Crystal record: KAlSi (F-43m)

KAlSi was built from LiAlSi (F-43m) by replacing Li by K.

Method
Structure relaxed by PBEsol in the program VASP. Also run on that structure: the hybrid HSE06 (Quantum ESPRESSO). Relaxed separately: the machine-learned potential PET-OMat-S.

Computing times, on virtual CPUs of a shared Intel Xeon server
Method | k-points | One run
PBEsol (VASP) | 10×10×10 | not given
r2SCAN (GPAW) | 10×10×10 | 88 s on 2 CPUs
HSE06 (Quantum ESPRESSO) | 6×6×6 | not given
PET-OMat-S | n/a | under 1 s on 1 CPU
One run is the wall time to compute the 3-atom cell from scratch, at fixed geometry with those k-points, plus any analysis of its bands, orbitals and charges, which differs between methods.

For the thermal conductivity, force constants were fitted to randomly displaced supercells, with k-meshes of their own, for the phonons' Boltzmann equation with three-phonon, four-phonon and isotope scattering. The crystal is perfect, ordered and at its 0 K volume, and conduction by electrons is left out. With PBEsol, half of 51 measured crystals came within a fifth and nine in ten within a factor of 1.7, not counting the softest and most anharmonic, for which no value is given. Heat that tunnels between modes is added, by Wigner's formula.

Structure
The crystal is cubic, F-43m (No. 216), with a = 6.664 Å. Its sites are K 4b (0, 0, 1/2); Al 4a (0, 0, 0); Si 4d (1/4, 1/4, 3/4).

Stability
At 0 K, PBEsol finds no imaginary vibration at the zone centre, though PET-OMat-S finds almost no stiffness against one strain. In PBEsol it is unstable against its elements.

Properties
Method | Band gap (eV) | Formation energy (eV/atom) | Volume per atom (Å³) | Mean lattice thermal conductivity at 300 K (W/(m K))
PBEsol | 0.28 | 0.364 | 24.66 | 3.80
HSE06 | 0.70 | n/a | n/a | n/a
PET-OMat-S | n/a | 0.389 | 25.78 | n/a

The PBEsol gap is so narrow that the bands may be crossed or inverted. In GPAW, PBEsol gives a mean lattice thermal conductivity at 300 K of 4.11 W/(m K). Local-orbital LDA in the program GPAW disagrees on the band gap, giving 0.00 eV.